Relaxed structures: TiZrCN

The amount of Sn in TiZrCN was varied, by putting it in place of one Ti atom in cells of 28 and 16 atoms. In each cell the atoms and the lattice relaxed.

Sn substituting for Ti in TiZrCN (R3m), 14.3% Sn, relaxed in r2SCAN (VASP):
{"group": "R3", "cell": {"a": 8.453, "c": 15.563}, "sites": [["C", "3a", 0, 0, 0.3979], ["C", "9b", 0.0494, 0.8033, 0.0637], ["C", "9b", 0.1428, 0.429, 0.3983], ["N", "3a", 0, 0, 0.8887], ["N", "9b", 0.0491, 0.8109, 0.5554], ["N", "9b", 0.1416, 0.4263, 0.8907], ["Sn", "3a", 0, 0, 0.1384], ["Ti", "9b", 0.0406, 0.8106, 0.8079], ["Ti", "9b", 0.1474, 0.4354, 0.1411], ["Zr", "3a", 0, 0, 0.6431], ["Zr", "9b", 0.0502, 0.8107, 0.3106], ["Zr", "9b", 0.1423, 0.426, 0.643]]}

Sn substituting for Ti in TiZrCN (R3m), 14.3% Sn, relaxed in PBEsol (VASP):
{"group": "R3", "cell": {"a": 8.393, "c": 15.43}, "sites": [["C", "3a", 0, 0, 0.1734], ["C", "9b", 0.0471, 0.2376, 0.8396], ["C", "9b", 0.1358, 0.7165, 0.1743], ["N", "3a", 0, 0, 0.6831], ["N", "9b", 0.0491, 0.2419, 0.3476], ["N", "9b", 0.1441, 0.7153, 0.6831], ["Sn", "3a", 0, 0, 0.4335], ["Ti", "9b", 0.045, 0.2311, 0.0965], ["Ti", "9b", 0.1441, 0.7074, 0.4296], ["Zr", "3a", 0, 0, 0.9285], ["Zr", "9b", 0.0498, 0.2404, 0.5953], ["Zr", "9b", 0.1443, 0.7171, 0.9279]]}

Sn substituting for Ti in TiZrCN (R3m), 14.3% Sn, relaxed in LDA (CP2K):
{"group": "R3", "cell": {"a": 8.32, "c": 15.297}, "sites": [["C", "3a", 0, 0, 0.6018], ["C", "9b", 0.0472, 0.2377, 0.2679], ["C", "9b", 0.1361, 0.7164, 0.6028], ["N", "3a", 0, 0, 0.1118], ["N", "9b", 0.0491, 0.242, 0.7765], ["N", "9b", 0.144, 0.7152, 0.1119], ["Sn", "3a", 0, 0, 0.8626], ["Ti", "9b", 0.0448, 0.2312, 0.5249], ["Ti", "9b", 0.1442, 0.7077, 0.858], ["Zr", "3a", 0, 0, 0.357], ["Zr", "9b", 0.0497, 0.2404, 0.0239], ["Zr", "9b", 0.1439, 0.7167, 0.3564]]}

Sn substituting for Ti in TiZrCN (R3m), 25% Sn, relaxed in r2SCAN (VASP):
{"group": "R3m", "cell": {"a": 6.421, "c": 15.622}, "sites": [["C", "3a", 0, 0, 0.7557], ["C", "9b", 0.0112, 0.5056, 0.7543], ["N", "3a", 0, 0, 0.2463], ["N", "9b", 0.0001, 0.5001, 0.2479], ["Sn", "3a", 0, 0, 0.4957], ["Ti", "9b", 0.169, 0.3379, 0.8308], ["Zr", "3a", 0, 0, 0.9988], ["Zr", "9b", 0.1672, 0.3344, 0.3348]]}

Sn substituting for Ti in TiZrCN (R3m), 25% Sn, relaxed in PBEsol (VASP):
{"group": "R3m", "cell": {"a": 6.38, "c": 15.487}, "sites": [["C", "3a", 0, 0, 0.7559], ["C", "9b", 0.0122, 0.5061, 0.7543], ["N", "3a", 0, 0, 0.246], ["N", "9b", 0.1673, 0.3346, 0.5811], ["Sn", "3a", 0, 0, 0.4952], ["Ti", "9b", 0.1688, 0.3375, 0.8316], ["Zr", "3a", 0, 0, 0.9987], ["Zr", "9b", 0.1671, 0.3343, 0.3344]]}

Sn substituting for Ti in TiZrCN (R3m), 25% Sn, relaxed in LDA (CP2K):
{"group": "R3m", "cell": {"a": 6.323, "c": 15.347}, "sites": [["C", "3a", 0, 0, 0.756], ["C", "9b", 0.0118, 0.5059, 0.7546], ["N", "3a", 0, 0, 0.2458], ["N", "9b", 0.1674, 0.3349, 0.5808], ["Sn", "3a", 0, 0, 0.4945], ["Ti", "9b", 0.1684, 0.3368, 0.8319], ["Zr", "3a", 0, 0, 0.9992], ["Zr", "9b", 0.1672, 0.3344, 0.3343]]}
